Relaxed structures: Ti3InN

A uniaxial stress strained Ti3InN along [001]. Positive strain is tensile. The atoms and the rest of the lattice relaxed, so that the only stress is the imposed one.

Ti3InN (Pm-3m), +1.5% uniaxial strain along [001], relaxed in r2SCAN (our DFT code):
{"group": "P4/mmm", "cell": {"a": 4.145, "c": 4.244}, "sites": [["In", "1a", 0, 0, 0], ["N", "1d", 0.5, 0.5, 0.5], ["Ti", "1c", 0.5, 0.5, 0], ["Ti", "2e", 0, 0.5, 0.5]]}

Ti3InN (Pm-3m), +1.5% uniaxial strain along [001], relaxed in PBEsol (our DFT code):
{"group": "P4/mmm", "cell": {"a": 4.119, "c": 4.211}, "sites": [["In", "1a", 0, 0, 0], ["N", "1d", 0.5, 0.5, 0.5], ["Ti", "1c", 0.5, 0.5, 0], ["Ti", "2e", 0, 0.5, 0.5]]}

Ti3InN (Pm-3m), +1.5% uniaxial strain along [001], relaxed in SG4 (VASP):
{"group": "P4/mmm", "cell": {"a": 4.122, "c": 4.215}, "sites": [["In", "1a", 0, 0, 0], ["N", "1d", 0.5, 0.5, 0.5], ["Ti", "1c", 0.5, 0.5, 0], ["Ti", "2e", 0, 0.5, 0.5]]}

Ti3InN (Pm-3m), +1.5% uniaxial strain along [001], relaxed in SCAN (GPAW):
{"group": "P4/mmm", "cell": {"a": 4.139, "c": 4.237}, "sites": [["In", "1a", 0, 0, 0], ["N", "1d", 0.5, 0.5, 0.5], ["Ti", "1c", 0.5, 0.5, 0], ["Ti", "2e", 0, 0.5, 0.5]]}

Ti3InN (Pm-3m), +1.5% uniaxial strain along [001], relaxed in HSE06 (our DFT code):
{"group": "P4/mmm", "cell": {"a": 4.117, "c": 4.224}, "sites": [["In", "1a", 0, 0, 0], ["N", "1d", 0.5, 0.5, 0.5], ["Ti", "1c", 0.5, 0.5, 0], ["Ti", "2e", 0, 0.5, 0.5]]}

Ti3InN (Pm-3m), +1.5% uniaxial strain along [001], relaxed in LDA (CP2K):
{"group": "P4/mmm", "cell": {"a": 4.086, "c": 4.175}, "sites": [["In", "1a", 0, 0, 0], ["N", "1d", 0.5, 0.5, 0.5], ["Ti", "1c", 0.5, 0.5, 0], ["Ti", "2e", 0, 0.5, 0.5]]}

Ti3InN (Pm-3m), +3% uniaxial strain along [001], relaxed in r2SCAN (our DFT code):
{"group": "P4/mmm", "cell": {"a": 4.119, "c": 4.306}, "sites": [["In", "1a", 0, 0, 0], ["N", "1d", 0.5, 0.5, 0.5], ["Ti", "1c", 0.5, 0.5, 0], ["Ti", "2e", 0, 0.5, 0.5]]}

Ti3InN (Pm-3m), +3% uniaxial strain along [001], relaxed in PBEsol (our DFT code):
{"group": "P4/mmm", "cell": {"a": 4.101, "c": 4.273}, "sites": [["In", "1a", 0, 0, 0], ["N", "1d", 0.5, 0.5, 0.5], ["Ti", "1c", 0.5, 0.5, 0], ["Ti", "2e", 0, 0.5, 0.5]]}

Ti3InN (Pm-3m), +3% uniaxial strain along [001], relaxed in SG4 (VASP):
{"group": "P4/mmm", "cell": {"a": 4.104, "c": 4.277}, "sites": [["In", "1a", 0, 0, 0], ["N", "1d", 0.5, 0.5, 0.5], ["Ti", "1c", 0.5, 0.5, 0], ["Ti", "2e", 0, 0.5, 0.5]]}

Ti3InN (Pm-3m), +3% uniaxial strain along [001], relaxed in SCAN (GPAW):
{"group": "P4/mmm", "cell": {"a": 4.114, "c": 4.3}, "sites": [["In", "1a", 0, 0, 0], ["N", "1d", 0.5, 0.5, 0.5], ["Ti", "1c", 0.5, 0.5, 0], ["Ti", "2e", 0, 0.5, 0.5]]}

Ti3InN (Pm-3m), +3% uniaxial strain along [001], relaxed in LDA (CP2K):
{"group": "P4/mmm", "cell": {"a": 4.067, "c": 4.237}, "sites": [["In", "1a", 0, 0, 0], ["N", "1d", 0.5, 0.5, 0.5], ["Ti", "1c", 0.5, 0.5, 0], ["Ti", "2e", 0, 0.5, 0.5]]}

Ti3InN (Pm-3m), +4.5% uniaxial strain along [001], relaxed in r2SCAN (our DFT code):
{"group": "P4/mmm", "cell": {"a": 4.106, "c": 4.369}, "sites": [["In", "1a", 0, 0, 0], ["N", "1d", 0.5, 0.5, 0.5], ["Ti", "1c", 0.5, 0.5, 0], ["Ti", "2e", 0, 0.5, 0.5]]}

Ti3InN (Pm-3m), +4.5% uniaxial strain along [001], relaxed in PBEsol (our DFT code):
{"group": "P4/mmm", "cell": {"a": 4.081, "c": 4.335}, "sites": [["In", "1a", 0, 0, 0], ["N", "1d", 0.5, 0.5, 0.5], ["Ti", "1c", 0.5, 0.5, 0], ["Ti", "2e", 0, 0.5, 0.5]]}

Ti3InN (Pm-3m), +4.5% uniaxial strain along [001], relaxed in SG4 (VASP):
{"group": "P4/mmm", "cell": {"a": 4.085, "c": 4.339}, "sites": [["In", "1a", 0, 0, 0], ["N", "1d", 0.5, 0.5, 0.5], ["Ti", "1c", 0.5, 0.5, 0], ["Ti", "2e", 0, 0.5, 0.5]]}

Ti3InN (Pm-3m), +4.5% uniaxial strain along [001], relaxed in AM05 (Quantum ESPRESSO):
{"group": "P4/mmm", "cell": {"a": 4.08, "c": 4.334}, "sites": [["In", "1a", 0, 0, 0], ["N", "1d", 0.5, 0.5, 0.5], ["Ti", "1c", 0.5, 0.5, 0], ["Ti", "2e", 0, 0.5, 0.5]]}

Ti3InN (Pm-3m), +4.5% uniaxial strain along [001], relaxed in SCAN (GPAW):
{"group": "P4/mmm", "cell": {"a": 4.1, "c": 4.363}, "sites": [["In", "1a", 0, 0, 0], ["N", "1d", 0.5, 0.5, 0.5], ["Ti", "1c", 0.5, 0.5, 0], ["Ti", "2e", 0, 0.5, 0.5]]}

Ti3InN (Pm-3m), +4.5% uniaxial strain along [001], relaxed in LDA (CP2K):
{"group": "P4/mmm", "cell": {"a": 4.049, "c": 4.299}, "sites": [["In", "1a", 0, 0, 0], ["N", "1d", 0.5, 0.5, 0.5], ["Ti", "1c", 0.5, 0.5, 0], ["Ti", "2e", 0, 0.5, 0.5]]}

Ti3InN (Pm-3m), +4.5% uniaxial strain along [001], other dimensions held, relaxed in r2SCAN (our DFT code):
{"group": "P4/mmm", "cell": {"a": 4.181, "c": 4.369}, "sites": [["In", "1a", 0, 0, 0], ["N", "1d", 0.5, 0.5, 0.5], ["Ti", "1c", 0.5, 0.5, 0], ["Ti", "2e", 0, 0.5, 0.5]]}

Ti3InN (Pm-3m), +4.5% uniaxial strain along [001], other dimensions held, relaxed in PBEsol (our DFT code):
{"group": "P4/mmm", "cell": {"a": 4.149, "c": 4.335}, "sites": [["In", "1a", 0, 0, 0], ["N", "1d", 0.5, 0.5, 0.5], ["Ti", "1c", 0.5, 0.5, 0], ["Ti", "2e", 0, 0.5, 0.5]]}

Ti3InN (Pm-3m), +4.5% uniaxial strain along [001], other dimensions held, relaxed in SG4 (VASP):
{"group": "P4/mmm", "cell": {"a": 4.153, "c": 4.339}, "sites": [["In", "1a", 0, 0, 0], ["N", "1d", 0.5, 0.5, 0.5], ["Ti", "1c", 0.5, 0.5, 0], ["Ti", "2e", 0, 0.5, 0.5]]}

Ti3InN (Pm-3m), +4.5% uniaxial strain along [001], other dimensions held, relaxed in SCAN (GPAW):
{"group": "P4/mmm", "cell": {"a": 4.175, "c": 4.363}, "sites": [["In", "1a", 0, 0, 0], ["N", "1d", 0.5, 0.5, 0.5], ["Ti", "1c", 0.5, 0.5, 0], ["Ti", "2e", 0, 0.5, 0.5]]}

Ti3InN (Pm-3m), +4.5% uniaxial strain along [001], other dimensions held, relaxed in LDA (CP2K):
{"group": "P4/mmm", "cell": {"a": 4.114, "c": 4.299}, "sites": [["In", "1a", 0, 0, 0], ["N", "1d", 0.5, 0.5, 0.5], ["Ti", "1c", 0.5, 0.5, 0], ["Ti", "2e", 0, 0.5, 0.5]]}
